Relaxed structures: ScIn2Ga2N5

One point defect at a time was put into ScIn2Ga2N5: In-on-Ga antisite (site 2 of 2); In interstitial. The perfect cell has 30 atoms. Its lattice was held, and the atoms relaxed.

ScIn2Ga2N5 (Cm), relaxed in r2SCAN:
{"group": "Cm", "cell": {"a": 11.111, "b": 3.363, "c": 8.3, "beta": 119.06}, "sites": [["Ga", "2a", 0.1971, 0, 0.7967], ["Ga", "2a", 0.406, 0, 0.6008], ["In", "2a", 0.1077, 0.5, 0.415], ["In", "2a", 0.4903, 0.5, 0.9832], ["N", "2a", 0.0012, 0, 0.7296], ["N", "2a", 0.0989, 0.5, 0.1508], ["N", "2a", 0.2219, 0, 0.5785], ["N", "2a", 0.281, 0.5, 0.9347], ["N", "2a", 0.3966, 0, 0.3599], ["Sc", "2a", 0.2992, 0.5, 0.201]]}

A neutral In-on-Ga antisite (site 2 of 2) in ScIn2Ga2N5 (Cm), 30-atom cell, relaxed in r2SCAN:
30
Lattice="-5.5556 -5.0445 -0.0034 -5.5556 5.0445 -0.0034 4.0361 0 -7.253" pbc="T T T"
N -1.004 -3.347 -6.165
N -1.004 -0.016 -6.165
N -1.026 3.363 -6.181
Sc -4.569 -1.681 -5.803
Sc 1.005 0.014 -5.76
Sc -4.55 1.668 -5.764
N -4.074 3.363 -4.657
N -4.133 -3.343 -4.629
N -4.133 -0.02 -4.629
In -2.008 -3.369 -4.279
In -2.008 0.006 -4.279
In -1.973 3.363 -4.26
N -1.316 -1.681 -3.176
N -6.972 0.014 -3.081
N -1.416 1.668 -3.077
Ga -5.03 -3.372 -2.905
Ga -5.03 0.009 -2.905
Ga -4.955 3.363 -2.927
N -4.611 -1.681 -1.977
N -10.007 0.002 -1.982
N -4.451 1.68 -1.978
Ga -8.103 -0.031 -1.488
Ga -2.548 1.712 -1.484
In -2.548 -1.681 -1.436
N -7.758 -1.681 -0.484
N -2.121 0.153 -0.383
N -7.676 1.529 -0.386
In -5.647 -1.681 -0.1
In 0.006 0.024 -0.118
In -5.55 1.658 -0.121

A neutral In-on-Ga antisite (site 2 of 2) in ScIn2Ga2N5 (Cm), 30-atom cell, relaxed in PBEsol:
30
Lattice="-5.5413 -5.0339 -0.0032 -5.5413 5.0339 -0.0032 4.0259 0 -7.2389" pbc="T T T"
N -0.995 -3.339 -6.151
N -0.995 -0.017 -6.151
N -1.015 3.356 -6.168
Sc -4.552 -1.678 -5.791
Sc -4.535 1.665 -5.752
Sc 1.007 0.013 -5.749
N -4.066 3.356 -4.652
N -4.124 -3.337 -4.626
N -4.124 -0.019 -4.626
In -2.006 -3.361 -4.275
In -2.006 0.006 -4.275
In -1.97 3.356 -4.257
N -1.32 -1.678 -3.17
N -6.958 0.013 -3.079
N -1.416 1.665 -3.076
Ga -5.018 -3.366 -2.9
Ga -5.018 0.01 -2.9
Ga -4.945 3.356 -2.921
N -4.443 -5.032 -1.973
N -4.6 -1.678 -1.971
N -4.443 1.676 -1.973
Ga -8.082 -0.03 -1.484
Ga -2.541 1.708 -1.48
In -2.541 -1.678 -1.427
N -7.738 -1.678 -0.477
N -2.114 0.152 -0.377
N -7.655 1.526 -0.38
In -5.631 -1.678 -0.096
In 0.009 0.024 -0.114
In -5.532 1.654 -0.117

A neutral In-on-Ga antisite (site 2 of 2) in ScIn2Ga2N5 (Cm), 30-atom cell, relaxed in r2SCAN+SOC:
30
Lattice="-5.5549 -5.044 -0.0034 -5.5549 5.044 -0.0034 4.0355 0 -7.2523" pbc="T T T"
N -1.004 -3.347 -6.164
N -1.004 -0.016 -6.164
N -1.026 3.363 -6.18
Sc -4.568 -1.681 -5.802
Sc 1.005 0.014 -5.76
Sc -4.55 1.668 -5.763
N -4.073 3.363 -4.657
N -4.132 -3.343 -4.628
N -4.132 -0.02 -4.628
In -2.008 -3.369 -4.279
In -2.008 0.006 -4.279
In -1.973 3.363 -4.26
N -1.316 -1.681 -3.175
N -6.971 0.013 -3.081
N -1.416 1.668 -3.078
Ga -5.029 -3.372 -2.905
Ga -5.029 0.009 -2.905
Ga -4.954 3.363 -2.927
N -4.61 -1.681 -1.977
N -10.006 0.002 -1.981
N -4.451 1.679 -1.978
Ga -8.102 -0.031 -1.487
Ga -2.547 1.712 -1.484
In -2.547 -1.681 -1.436
N -7.757 -1.681 -0.484
N -2.12 0.152 -0.383
N -7.675 1.529 -0.386
In -5.646 -1.681 -0.099
In 0.006 0.024 -0.118
In -5.549 1.657 -0.121

A neutral In interstitial in ScIn2Ga2N5 (Cm), 30-atom cell, relaxed in r2SCAN:
31
Lattice="-5.5556 -5.0445 -0.0034 -5.5556 5.0445 -0.0034 4.0361 0 -7.253" pbc="T T T"
In -1.339 -1.836 -7.187
N -0.843 0.007 -6.182
N -0.792 3.592 -6.198
N -2.187 -3.628 -6.051
In -4.321 2.041 -6.057
Sc -4.234 -1.712 -5.896
Sc 1.257 0.174 -5.797
Sc -6.152 0.377 -5.213
N -4.07 -0.002 -4.666
N -3.891 3.586 -4.61
N -4.409 -3.218 -4.537
In -1.901 0.07 -4.346
In -1.875 3.212 -4.226
In -2.393 -3.171 -3.919
N -6.808 0.064 -3.219
N -1.291 -1.575 -3.113
N -1.385 1.623 -2.984
Ga -4.892 3.394 -2.971
Ga -5.056 -3.321 -2.791
Ga -4.831 0.017 -2.795
N -9.87 0.039 -2.022
N -4.364 1.751 -2
N -4.413 -1.685 -1.917
Ga -2.495 -1.64 -1.543
Ga -7.945 0.011 -1.512
Ga -2.506 1.742 -1.458
N -7.411 1.739 -0.712
N -7.527 -1.617 -0.593
N -2.252 -0.022 -0.592
In -0.162 -0.051 -0.433
In -5.372 1.721 -0.088

A neutral In interstitial in ScIn2Ga2N5 (Cm), 30-atom cell, relaxed in PBEsol:
31
Lattice="-5.5413 -5.0339 -0.0032 -5.5413 5.0339 -0.0032 4.0259 0 -7.2389" pbc="T T T"
In -1.328 -1.834 -7.17
N -0.827 0.007 -6.168
N -0.777 3.584 -6.182
N -2.199 -3.627 -6.039
In -4.318 2.036 -6.043
Sc -4.212 -1.704 -5.885
Sc 1.264 0.177 -5.783
Sc -6.148 0.372 -5.2
N -4.068 0.011 -4.675
N -3.884 3.578 -4.605
N -4.405 -3.206 -4.536
In -1.9 0.066 -4.346
In -1.871 3.204 -4.221
In -2.392 -3.161 -3.909
N -6.793 0.065 -3.215
N -1.29 -1.568 -3.106
N -1.389 1.615 -2.986
Ga -4.881 3.383 -2.965
Ga -5.045 -3.315 -2.785
Ga -4.818 0.021 -2.794
N -9.841 0.035 -2.022
N -4.353 1.747 -1.992
N -4.405 -1.679 -1.914
Ga -2.49 -1.638 -1.536
Ga -7.921 0.011 -1.508
Ga -2.496 1.738 -1.448
N -7.389 1.734 -0.701
N -7.499 -1.615 -0.589
N -2.245 -0.022 -0.583
In -0.155 -0.055 -0.433
In -5.351 1.72 -0.08

A neutral In interstitial in ScIn2Ga2N5 (Cm), 30-atom cell, relaxed in r2SCAN+SOC:
31
Lattice="-5.5549 -5.044 -0.0034 -5.5549 5.044 -0.0034 4.0355 0 -7.2523" pbc="T T T"
In -1.339 -1.836 -7.186
N -0.843 0.007 -6.181
N -0.791 3.592 -6.197
N -2.186 -3.627 -6.051
In -4.321 2.041 -6.056
Sc -4.233 -1.712 -5.896
Sc 1.257 0.173 -5.796
Sc -6.15 0.377 -5.212
N -4.07 -0.003 -4.666
N -3.891 3.585 -4.609
N -4.407 -3.219 -4.536
In -1.901 0.07 -4.346
In -1.875 3.212 -4.226
In -2.392 -3.171 -3.919
N -6.808 0.064 -3.218
N -1.291 -1.574 -3.113
N -1.386 1.624 -2.985
Ga -4.892 3.394 -2.97
Ga -5.055 -3.32 -2.791
Ga -4.831 0.017 -2.795
N -9.869 0.039 -2.022
N -4.364 1.75 -2
N -4.413 -1.685 -1.916
Ga -2.495 -1.64 -1.543
Ga -7.944 0.011 -1.512
Ga -2.505 1.742 -1.458
N -7.41 1.739 -0.712
N -7.526 -1.617 -0.593
N -2.252 -0.022 -0.592
In -0.162 -0.051 -0.433
In -5.371 1.722 -0.088
